Relaxed structures: K2YTlI6

In K2YTlI6, every Y atom was replaced by Sc, La or Lu. Each began in the structure of K2YTlI6, and the atoms and the lattice relaxed within its symmetry.

K2YTlI6 (R3), relaxed in PBEsol:
{"group": "R3", "cell": {"a": 8.52, "c": 21.588}, "sites": [["I", "9b", 0.0191, 0.4007, 0.4369], ["I", "9b", 0.0651, 0.6924, 0.2753], ["K", "3a", 0, 0, 0.4858], ["K", "3a", 0, 0, 0.9984], ["Tl", "3a", 0, 0, 0.2004], ["Y", "3a", 0, 0, 0.6931]]}

K2LaTlI6 (R3), relaxed in PBEsol:
{"group": "R3", "cell": {"a": 8.618, "c": 22.052}, "sites": [["I", "9b", 0.0044, 0.3867, 0.4375], ["I", "9b", 0.0557, 0.6838, 0.2725], ["K", "3a", 0, 0, 0.4885], ["K", "3a", 0, 0, 0.9995], ["La", "3a", 0, 0, 0.6944], ["Tl", "3a", 0, 0, 0.2019]]}

K2LuTlI6 (R3), relaxed in PBEsol:
{"group": "R3", "cell": {"a": 8.487, "c": 21.401}, "sites": [["I", "9b", 0.0238, 0.4055, 0.4367], ["I", "9b", 0.0694, 0.6959, 0.2764], ["K", "3a", 0, 0, 0.4846], ["K", "3a", 0, 0, 0.9975], ["Lu", "3a", 0, 0, 0.6929], ["Tl", "3a", 0, 0, 0.1999]]}

K2LaTlI6 (R3), held on the lattice of K2YTlI6, relaxed in r2SCAN:
{"group": "R3", "cell": {"a": 8.612, "c": 22.194}, "sites": [["I", "9b", 0.0067, 0.7131, 0.3955], ["I", "9b", 0.0483, 0.3398, 0.896], ["K", "3a", 0, 0, 0.5108], ["K", "3a", 0, 0, 0.9967], ["La", "3a", 0, 0, 0.3068], ["Tl", "3a", 0, 0, 0.7972]]}

K2LaTlI6 (R3), held on the lattice of K2YTlI6, relaxed in PBEsol:
{"group": "R3", "cell": {"a": 8.52, "c": 21.588}, "sites": [["I", "9b", 0.0075, 0.7159, 0.3966], ["I", "9b", 0.0538, 0.3378, 0.8938], ["K", "3a", 0, 0, 0.5146], ["K", "3a", 0, 0, 0.9984], ["La", "3a", 0, 0, 0.3061], ["Tl", "3a", 0, 0, 0.7955]]}
